Relaxed structures: CaGa4O7

In CaGa4O7, one Ga atom in 8 (site 2 of 2) was replaced by Zn or Pb. All runs used one cell of 24 atoms, in which the atoms and the lattice relaxed.

CaGa4O7 (C2/c), relaxed in r2SCAN:
{"group": "C2/c", "cell": {"a": 13.114, "b": 9.12, "c": 5.617, "beta": 104.8}, "sites": [["Ca", "4e", 0, 0.2065, 0.75], ["Ga", "8f", 0.1209, 0.4366, 0.2442], ["Ga", "8f", 0.1601, 0.0853, 0.3136], ["O", "4e", 0, 0.464, 0.75], ["O", "8f", 0.1136, 0.2499, 0.1355], ["O", "8f", 0.1141, 0.0658, 0.5936], ["O", "8f", 0.1928, 0.4384, 0.5797]]}

CaGa4O7 (C2/c), relaxed in r2SCAN+rVV10:
{"group": "C2/c", "cell": {"a": 13.056, "b": 9.096, "c": 5.602, "beta": 104.73}, "sites": [["Ca", "4e", 0, 0.207, 0.75], ["Ga", "8f", 0.1211, 0.4366, 0.2442], ["Ga", "8f", 0.1598, 0.0856, 0.3131], ["O", "4e", 0, 0.4636, 0.75], ["O", "8f", 0.1138, 0.2501, 0.1337], ["O", "8f", 0.1139, 0.0663, 0.5939], ["O", "8f", 0.1927, 0.4368, 0.5803]]}

Zn substituting for Ga (site 2 of 2) in CaGa4O7 (C2/c), 1 in 8, spin-polarized, relaxed in r2SCAN:
24
Lattice="1.4625 -0.0503 -5.4596 -6.5137 -4.4708 -0.0391 -6.6388 4.6489 0.0129" pbc="T T T"
O -10.346 -0.498 -5.06
O -2.681 0.579 -5.033
O -3.866 -2.199 -4.765
Ga -0.905 0.754 -4.437
Ga -7.083 -0.516 -4.075
Ga -3.907 -0.513 -4.132
O -5.491 0.409 -4.095
Ca -5.539 2.752 -4.1
Zn -10.037 0.908 -3.787
O -7.069 -2.225 -3.497
O -0.625 -0.617 -3.226
O -8.249 0.582 -3.149
O -3.426 -0.507 -2.309
O -11.086 0.766 -2.206
O -4.545 2.342 -2.024
Ga -1.657 -0.785 -1.716
Ca -6.178 -2.604 -1.383
Ga -4.584 0.648 -1.403
O -6.191 -0.239 -1.346
Ga -7.794 0.661 -1.345
Ga -10.741 -0.642 -1.054
O -7.92 2.361 -0.747
O -1.38 0.582 -0.503
O -8.98 -0.466 -0.441

Zn substituting for Ga (site 2 of 2) in CaGa4O7 (C2/c), 1 in 8, spin-polarized, relaxed in PBEsol:
24
Lattice="1.4552 -0.0381 -5.4534 -6.5066 -4.495 -0.0356 -6.6154 4.6507 -0.0002" pbc="T T T"
O -10.332 -0.541 -5.022
O -2.674 0.592 -5.035
O -3.87 -2.216 -4.774
Ga -0.893 0.763 -4.44
Ga -7.075 -0.527 -4.076
Ga -3.891 -0.529 -4.144
O -5.478 0.408 -4.094
Ca -5.525 2.739 -4.099
Zn -10.041 0.899 -3.775
O -7.054 -2.239 -3.487
O -0.612 -0.622 -3.239
O -8.231 0.599 -3.162
O -3.415 -0.516 -2.315
O -11.076 0.763 -2.183
O -4.546 2.349 -2.036
Ga -1.641 -0.785 -1.721
Ca -6.167 -2.605 -1.385
O -6.18 -0.249 -1.351
Ga -7.79 0.662 -1.351
Ga -4.571 0.652 -1.414
Ga -10.739 -0.657 -1.052
O -7.89 2.366 -0.745
O -8.96 -0.492 -0.452
O -1.354 0.595 -0.517

Zn substituting for Ga (site 2 of 2) in CaGa4O7 (C2/c), 1 in 8, spin-polarized, relaxed in r2SCAN+rVV10:
24
Lattice="1.4565 -0.0585 -5.4453 -6.4812 -4.4437 -0.0443 -6.6216 4.6438 0.0173" pbc="T T T"
O -10.311 -0.478 -5.057
O -2.675 0.597 -5.016
O -3.842 -2.184 -4.761
Ga -0.901 0.75 -4.422
Ga -7.058 -0.507 -4.062
Ga -3.893 -0.504 -4.121
O -5.471 0.42 -4.085
Ca -5.529 2.751 -4.087
Zn -9.999 0.922 -3.783
O -7.039 -2.211 -3.478
O -0.626 -0.626 -3.218
O -8.216 0.599 -3.142
O -3.419 -0.515 -2.298
O -11.041 0.788 -2.205
O -4.526 2.341 -2.031
Ga -1.653 -0.787 -1.708
Ca -6.142 -2.588 -1.382
Ga -4.565 0.653 -1.399
O -6.166 -0.235 -1.342
Ga -7.765 0.666 -1.338
Ga -10.698 -0.623 -1.06
O -7.904 2.36 -0.732
O -1.373 0.582 -0.5
O -8.941 -0.471 -0.442

Pb substituting for Ga (site 2 of 2) in CaGa4O7 (C2/c), 1 in 8, spin-polarized, relaxed in r2SCAN:
24
Lattice="1.4383 -0.0057 -5.54 -6.4388 -4.6067 -0.0111 -6.543 4.7658 -0.0301" pbc="T T T"
O -2.59 0.7 -5.173
O -3.661 -2.021 -4.984
O -10.163 -0.951 -4.95
Ga -0.843 0.807 -4.529
Ga -6.978 -0.547 -4.185
Ga -3.771 -0.392 -4.224
O -5.409 0.411 -4.214
Ca -5.625 2.663 -4.184
Pb -10.221 0.929 -3.829
O -6.868 -2.271 -3.618
O -0.611 -0.572 -3.312
O -8.097 0.613 -3.246
O -3.327 -0.405 -2.388
O -4.521 2.41 -2.087
Ga -1.576 -0.77 -1.75
O -11.055 0.804 -1.8
Ga -4.516 0.71 -1.456
Ca -6.203 -2.493 -1.391
O -6.118 -0.167 -1.429
Ga -7.736 0.698 -1.41
Ga -10.678 -0.786 -0.974
O -7.864 2.428 -0.866
O -8.85 -0.518 -0.481
O -1.242 0.561 -0.493

Pb substituting for Ga (site 2 of 2) in CaGa4O7 (C2/c), 1 in 8, spin-polarized, relaxed in PBEsol:
24
Lattice="1.4469 -0.009 -5.5314 -6.4556 -4.5891 -0.0082 -6.5797 4.775 -0.0266" pbc="T T T"
O -2.601 0.717 -5.167
O -3.701 -2.022 -4.987
O -10.221 -0.91 -4.927
Ga -0.844 0.803 -4.528
Ga -6.993 -0.536 -4.163
Ga -3.79 -0.385 -4.23
O -5.426 0.44 -4.215
Ca -5.651 2.684 -4.166
Pb -10.215 0.961 -3.802
O -6.883 -2.263 -3.596
O -0.619 -0.591 -3.321
O -8.094 0.649 -3.224
O -3.345 -0.412 -2.39
O -4.556 2.421 -2.089
Ga -1.584 -0.771 -1.752
O -11.126 0.821 -1.815
Ga -4.534 0.714 -1.463
Ca -6.222 -2.497 -1.393
O -6.137 -0.18 -1.421
Ga -7.748 0.714 -1.377
Ga -10.732 -0.758 -0.961
O -7.894 2.449 -0.836
O -8.896 -0.495 -0.468
O -1.249 0.573 -0.504

Pb substituting for Ga (site 2 of 2) in CaGa4O7 (C2/c), 1 in 8, spin-polarized, relaxed in r2SCAN+rVV10:
24
Lattice="1.4272 -0.009 -5.5267 -6.382 -4.6076 -0.012 -6.4728 4.7492 -0.0221" pbc="T T T"
O -2.564 0.709 -5.159
O -3.567 -2.028 -4.973
O -10.05 -0.992 -4.925
Ga -0.824 0.807 -4.511
Ga -6.929 -0.56 -4.169
Ga -3.725 -0.405 -4.212
O -5.36 0.393 -4.197
Ca -5.577 2.633 -4.178
Pb -10.175 0.902 -3.829
O -6.792 -2.278 -3.596
O -0.585 -0.57 -3.296
O -8.05 0.608 -3.247
O -3.291 -0.411 -2.378
O -4.481 2.406 -2.095
O -10.914 0.812 -1.765
Ga -1.549 -0.771 -1.738
Ga -4.474 0.711 -1.455
Ca -6.141 -2.479 -1.376
O -6.066 -0.173 -1.427
Ga -7.685 0.684 -1.412
Ga -10.58 -0.804 -0.972
O -7.794 2.407 -0.853
O -8.754 -0.565 -0.484
O -1.205 0.555 -0.48
